Relaxed structures: Nb3CN2

Shear strain was applied to Nb3CN2 between [010] and [001]. The strain is the decrease of the right angle between them, in hundredths of a radian. Indices refer to the conventional cell of the ordered crystal (Immm). On the cubic axes of the simpler crystal in which C and N aren't told apart, [001] is of the type <110> and [010] is of the type <100>. Only the atoms relaxed in the strained cells.

Nb3CN2 (Immm), +1.5% shear strain between [010] and [001], relaxed in r2SCAN (VASP):
{"group": "C2/m", "cell": {"a": 10.467, "b": 3.127, "c": 4.409, "beta": 114.05}, "sites": [["C", "2d", 0, 0.5, 0.5], ["N", "4i", 0.1734, 0, 0.1729], ["Nb", "2b", 0, 0.5, 0], ["Nb", "4i", 0.1522, 0, 0.6519]]}

Nb3CN2 (Immm), +1.5% shear strain between [010] and [001], relaxed in PBEsol (Quantum ESPRESSO):
{"group": "C2/m", "cell": {"a": 10.323, "b": 3.105, "c": 4.392, "beta": 114.32}, "sites": [["C", "2d", 0, 0.5, 0.5], ["N", "4i", 0.169, 0, 0.1677], ["Nb", "2b", 0, 0.5, 0], ["Nb", "4i", 0.1588, 0, 0.6577]]}

Nb3CN2 (Immm), +3% shear strain between [010] and [001], relaxed in r2SCAN (VASP):
{"group": "C2/m", "cell": {"a": 10.407, "b": 3.127, "c": 4.409, "beta": 113.34}, "sites": [["C", "2d", 0, 0.5, 0.5], ["N", "4i", 0.1732, 0, 0.1722], ["Nb", "2b", 0, 0.5, 0], ["Nb", "4i", 0.1524, 0, 0.6518]]}

Nb3CN2 (Immm), +3% shear strain between [010] and [001], relaxed in PBEsol (Quantum ESPRESSO):
{"group": "C2/m", "cell": {"a": 10.264, "b": 3.105, "c": 4.392, "beta": 113.61}, "sites": [["C", "2d", 0, 0.5, 0.5], ["N", "4i", 0.1689, 0, 0.1659], ["Nb", "2b", 0, 0.5, 0], ["Nb", "4i", 0.1589, 0, 0.6563]]}

Nb3CN2 (Immm), +4.5% shear strain between [010] and [001], relaxed in r2SCAN (VASP):
{"group": "C2/m", "cell": {"a": 10.348, "b": 3.127, "c": 4.41, "beta": 112.62}, "sites": [["C", "2d", 0, 0.5, 0.5], ["N", "4i", 0.1728, 0, 0.1713], ["Nb", "2b", 0, 0.5, 0], ["Nb", "4i", 0.1529, 0, 0.6518]]}

Nb3CN2 (Immm), +4.5% shear strain between [010] and [001], relaxed in PBEsol (Quantum ESPRESSO):
{"group": "C2/m", "cell": {"a": 10.205, "b": 3.105, "c": 4.393, "beta": 112.89}, "sites": [["C", "2d", 0, 0.5, 0.5], ["N", "4i", 0.1688, 0, 0.1638], ["Nb", "2b", 0, 0.5, 0], ["Nb", "4i", 0.1591, 0, 0.6547]]}
